Monoclinic Cr2HfO5 from first principles

The starting structure is that of Fe2TiO5 (C2/c), with Fe replaced by Cr, and Ti replaced by Hf.

VASP relaxed the atoms and the lattice in PBE+U, with PBE PAW potentials (O, Cr_pv, Hf_pv), a 520 eV cutoff, Gaussian smearing of 0.05 eV, U = 3.7 eV on Cr d and 5×5×3 k-points along the computed cell's own vectors. r2SCAN was run once at that geometry, with no U, from the same starting spins. Its potential for Cr has the 3p shell in the core. The spins are collinear and spin–orbit coupling is left out, so no moment has an orbital part. An atom's moment is the part within a sphere round it, so the atoms' moments needn't add up to the cell's. In a test, such moments on V to Ni lay typically 0.2 to 0.4 μB from measured ordered moments. In a test, a search of spin orders like the one below ended with antiparallel spins for three in four known antiferromagnets, and with parallel ones for seven in eight ferromagnets.

Computing times, on virtual CPUs of a shared server
Method | k-points | Work | Runs | Total CPU time
PBE+U (VASP) | 5×5×3 | 1 cell of 16 atoms, relaxed | 4 | 53 min
r2SCAN (VASP) | 5×5×3 | 1 cell of 16 atoms, fixed geometry | 1 | 36 min
A total includes any relaxation, mostly from another method's geometry, and further runs for band edges, spin states, other properties or references, whose cells and meshes can differ.

The PBE+U formation energy is against the pure elements, each relaxed by the same method but with no U on Cr. It includes the fitted corrections of Wang et al. (2021) that the Materials Project uses: −0.687 eV for each O and −1.999 eV for each Cr. In a test on known compounds, such values lay typically 0.05 eV per atom from measured enthalpies, and over 0.18 in one case of ten. It doesn't show whether the crystal is stable against other compounds.

Net spin moment of the 16-atom cell: PBE+U gives 12.00 μB, r2SCAN gives 11.99 μB
Formation energy: PBE+U gives −2.896 eV/atom
Volume: PBE+U gives 11.43 Å³ per atom

In PBE+U the state given has parallel spins, and a gap at the computed k-points. Its spins started with sizes of 4 μB on Cr. The crystal was first relaxed from a start with parallel spins, and two other patterns of signs were then tried at that geometry. The first state is the one given. The nearest other had antiparallel spins that cancel, and lay within 1 meV per atom of Cr of it, above or below. So small a difference leaves the true order open. The relaxation kept the symmetry of the atoms and their starting spins. Any distortions of under 0.02 Å were then averaged out.

The crystal is monoclinic, C2/c (No. 15), with a = 10.103 Å, b = 5.274 Å, c = 7.364 Å, β = 111.2°. These and the sites are of the conventional cell, and the computed one has 16 atoms.

Element | Site | Position | Spin moment in PBE+U (μB) | Spin moment in r2SCAN (μB)
O | 4e | 0, 0.2035, 3/4 | −0.02 | −0.01
O | 8f | 0.0809, 0.3450, 0.4415 | −0.04 | −0.02
O | 8f | 0.1917, 0.1577, 0.1601 | −0.01 | 0.02
Cr | 8f | 0.1246, 0.4940, 0.2112 | 2.96 | 2.90
Hf | 4a | 0, 0, 0 | 0.03 | 0.04